Relaxed structures: Li2CoRhO4

Biaxial strain was applied to Li2CoRhO4 in the (100) plane. Positive strain is tensile. Indices refer to the conventional cell of the ordered crystal (C2/m). On the hexagonal axes of the simpler crystal in which Co and Rh aren't told apart, (100) is of the type {0001}. The atoms and the rest of the lattice relaxed, so that the only stress is the imposed one.

Li2CoRhO4 (C2/m), -0.5% biaxial strain in the (100) plane, relaxed in PBE (Quantum ESPRESSO):
{"group": "C2/m", "cell": {"a": 9.567, "b": 2.93, "c": 5.141, "beta": 100.04}, "sites": [["Co", "2c", 0, 0, 0.5], ["Li", "4i", 0.2496, 0.5, 0.7407], ["O", "4i", 0.1086, 0.5, 0.3818], ["O", "4i", 0.1141, 0, 0.8511], ["Rh", "2b", 0, 0.5, 0]]}

Li2CoRhO4 (C2/m), -1% biaxial strain in the (100) plane, relaxed in PBE (Quantum ESPRESSO):
{"group": "C2/m", "cell": {"a": 9.6, "b": 2.915, "c": 5.115, "beta": 100.01}, "sites": [["Co", "2c", 0, 0, 0.5], ["Li", "4i", 0.2499, 0.5, 0.7411], ["O", "4i", 0.1088, 0.5, 0.3822], ["O", "4i", 0.1146, 0, 0.8513], ["Rh", "2b", 0, 0.5, 0]]}

Li2CoRhO4 (C2/m), -1.5% biaxial strain in the (100) plane, relaxed in PBE (Quantum ESPRESSO):
{"group": "C2/m", "cell": {"a": 9.634, "b": 2.9, "c": 5.089, "beta": 99.98}, "sites": [["Co", "2c", 0, 0, 0.5], ["Li", "4i", 0.2499, 0, 0.2584], ["O", "4i", 0.1091, 0.5, 0.3826], ["O", "4i", 0.1152, 0, 0.8516], ["Rh", "2b", 0, 0.5, 0]]}

Li2CoRhO4 (C2/m), -1.5% biaxial strain in the (100) plane, other dimensions held, relaxed in PBE (Quantum ESPRESSO):
{"group": "C2/m", "cell": {"a": 9.531, "b": 2.9, "c": 5.089, "beta": 99.94}, "sites": [["Co", "2c", 0, 0, 0.5], ["Li", "4i", 0.2495, 0, 0.2586], ["O", "4i", 0.1097, 0.5, 0.3824], ["O", "4i", 0.1159, 0, 0.8513], ["Rh", "2b", 0, 0.5, 0]]}
